Relaxed structures: SnS2

One point defect at a time was put into SnS2: S vacancy; H interstitial; Cu interstitial. The perfect cell has 24 atoms. Its lattice was held, and the atoms relaxed.

A neutral S vacancy in SnS2 (Fd-3m), 24-atom cell, relaxed in PBEsol (VASP):
23
Lattice="5.1767 -5.1767 0 5.1767 5.1767 0 0 0 10.3533" pbc="T T T"
S 3.874 -3.859 1.1
Sn 3.932 -1.261 1.278
S 6.498 -1.21 1.285
Sn 6.45 1.344 1.28
S 1.362 -1.289 1.366
S 3.908 1.294 1.353
Sn 4.011 -3.937 3.545
S 1.305 1.24 3.801
S 3.974 -1.404 3.887
S 6.651 1.303 3.878
S 3.935 3.906 3.899
Sn 1.387 -1.292 3.955
Sn 3.858 3.528 6.433
S 6.638 -1.039 6.506
S 3.504 1.109 6.51
S 6.34 3.774 6.479
Sn 6.009 -3.795 6.596
S 3.94 3.863 8.991
S 3.926 -1.269 9.081
Sn 6.547 -1.223 9.056
Sn 3.806 1.278 9.099
S 6.392 1.337 9.076
S 6.489 -3.761 9.268

A neutral H interstitial in SnS2 (Fd-3m), 24-atom cell, relaxed in PBEsol (VASP):
25
Lattice="5.1767 -5.1767 0 5.1767 5.1767 0 0 0 10.3533" pbc="T T T"
S 3.939 -3.756 1.234
S 6.508 -1.174 1.246
S 1.359 -1.195 1.259
Sn 3.931 -1.166 1.277
S 3.942 1.415 1.277
Sn 6.524 1.404 1.256
Sn 3.907 -3.801 3.82
S 6.496 -3.795 3.756
Sn 1.324 -1.218 3.836
S 3.906 -1.217 3.839
S 9.098 -1.204 3.845
S 6.521 1.382 3.82
Sn 6.441 -3.766 6.262
S 3.886 -3.789 6.402
S 1.288 -1.174 6.416
Sn 9.075 -1.19 6.42
S 6.495 -1.193 6.459
S 3.827 1.401 6.529
S 6.503 -3.756 9.04
S 9.071 -1.185 9.012
Sn 6.504 -1.126 9.029
S 6.562 1.437 9.014
S 3.933 -1.139 9.05
Sn 4.034 1.431 9.087
H 5.638 -3.978 10.114

A neutral Cu interstitial in SnS2 (Fd-3m), 24-atom cell, relaxed in PBEsol (VASP):
{"group": "P-4m2", "cell": {"a": 7.321, "c": 10.353}, "sites": [["Cu", "1b", 0.5, 0.5, 0], ["S", "4j", 0, 0.2511, 0.1239], ["S", "4j", 0, 0.2526, 0.6273], ["S", "4k", 0.2474, 0.5, 0.874], ["S", "4k", 0.2516, 0.5, 0.374], ["Sn", "4j", 0, 0.2439, 0.875], ["Sn", "4k", 0.2506, 0.5, 0.6213]]}
